Relaxed structures: Ca3MgIn

Films of Ca3MgIn with (001) faces were cut to different thicknesses. Each has the bulk's composition, and bare surfaces. Indices refer to the conventional cell of the ordered crystal (Cmcm). On the tetragonal axes of the simpler crystal in which Mg and In aren't told apart, (001) is of the type {110}. The in-plane lattice was held at the bulk's, and all atoms relaxed.

Ca3MgIn (Cmcm), relaxed in PBEsol (VASP):
{"group": "Cmcm", "cell": {"a": 5.437, "b": 20.741, "c": 5.44}, "sites": [["Ca", "4c", 0, 0.0675, 0.75], ["Ca", "4c", 0, 0.2498, 0.75], ["Ca", "4c", 0, 0.4327, 0.75], ["In", "4c", 0, 0.1581, 0.25], ["Mg", "4c", 0, 0.3422, 0.25]]}

The (001) surface of Ca3MgIn (Cmcm), 5.4 Å film, relaxed in r2SCAN (VASP):
10
Lattice="10.9269 0.0232 0 -1.3938 5.317 0 0 0 15.7199" pbc="T T F"
Ca 4.325 3.975 6.363
Ca 0.674 3.018 6.506
Ca 8.261 5.007 6.468
Mg 6.991 1.833 6.588
In 3.231 0.847 6.81
In 6.302 4.493 8.91
Mg 2.542 3.507 9.132
Ca 8.86 2.322 9.214
Ca 1.272 0.333 9.252
Ca 5.208 1.365 9.357

The (001) surface of Ca3MgIn (Cmcm), 5.4 Å film, relaxed in PBEsol (VASP):
10
Lattice="10.721 -0.0001 0 -1.3787 5.2595 0 0 0 15.7199" pbc="T T F"
Ca 4.237 3.921 5.966
Ca 0.68 2.989 6.516
Ca 7.988 4.905 6.553
In 3.38 0.886 6.845
Mg 6.561 1.72 6.816
Mg 2.781 3.539 8.904
In 5.962 4.373 8.874
Ca 1.354 0.355 9.167
Ca 8.662 2.271 9.204
Ca 5.105 1.338 9.754

The (001) surface of Ca3MgIn (Cmcm), 8.2 Å film, relaxed in r2SCAN (VASP):
15
Lattice="10.9269 0.0232 0 -1.3938 5.317 0 0 0 18.4398" pbc="T T F"
Mg 6.94 1.819 6.442
Ca 0.772 3.044 6.392
Ca 4.338 3.978 6.358
In 3.264 0.856 6.572
Ca 8.158 4.98 6.602
Ca 1.417 0.371 9.22
Ca 5.125 1.343 9.22
Ca 8.86 2.323 9.22
Mg 2.598 3.522 9.22
In 6.211 4.469 9.22
Ca 8.158 4.98 11.838
In 3.264 0.856 11.868
Mg 6.94 1.819 11.998
Ca 0.772 3.044 12.048
Ca 4.338 3.978 12.082

The (001) surface of Ca3MgIn (Cmcm), 8.2 Å film, relaxed in PBEsol (VASP):
15
Lattice="10.721 -0.0001 0 -1.3787 5.2595 0 0 0 18.4398" pbc="T T F"
Ca 0.729 3.002 6.418
Ca 4.252 3.925 6.389
Mg 6.827 1.79 6.495
In 3.176 0.832 6.614
Ca 8.024 4.914 6.629
Ca 1.356 0.355 9.22
Ca 5.019 1.316 9.22
Ca 8.712 2.284 9.22
Mg 2.516 3.47 9.22
In 6.111 4.412 9.22
In 3.176 0.832 11.826
Ca 8.024 4.914 11.81
Mg 6.827 1.79 11.945
Ca 0.729 3.002 12.022
Ca 4.252 3.925 12.051

The (001) surface of Ca3MgIn (Cmcm), 10.9 Å film, relaxed in r2SCAN (VASP):
20
Lattice="10.9269 0.0232 0 -1.3938 5.317 0 0 0 21.1597" pbc="T T F"
Ca 4.345 3.98 6.281
Ca 0.694 3.023 6.39
Mg 7.01 1.838 6.524
Ca 8.251 5.004 6.548
In 3.196 0.838 6.658
Mg 2.577 3.517 9.017
In 6.216 4.471 8.985
Ca 8.835 2.316 9.232
Ca 1.429 0.374 9.315
Ca 5.131 1.345 9.27
Ca 8.105 4.966 11.844
Ca 0.698 3.024 11.928
Ca 4.402 3.995 11.89
Mg 6.956 1.823 12.143
In 3.317 0.869 12.175
In 6.338 4.503 14.501
Ca 1.283 0.336 14.612
Mg 2.523 3.503 14.636
Ca 8.839 2.317 14.77
Ca 5.188 1.36 14.879

The (001) surface of Ca3MgIn (Cmcm), 10.9 Å film, relaxed in PBEsol (VASP):
20
Lattice="10.721 -0.0001 0 -1.3787 5.2595 0 0 0 21.1597" pbc="T T F"
Ca 0.673 2.987 6.421
Ca 4.26 3.927 6.354
Mg 6.874 1.802 6.574
Ca 8.099 4.934 6.581
In 3.124 0.819 6.701
In 6.124 4.416 9.029
Mg 2.493 3.464 9.062
Ca 8.691 2.278 9.234
Ca 1.365 0.358 9.316
Ca 5.027 1.318 9.282
Ca 7.977 4.902 11.844
Ca 0.651 2.981 11.926
Ca 4.315 3.942 11.878
In 3.218 0.844 12.131
Mg 6.849 1.795 12.098
In 6.219 4.441 14.459
Ca 1.243 0.326 14.579
Mg 2.468 3.457 14.586
Ca 8.669 2.273 14.739
Ca 5.083 1.332 14.806
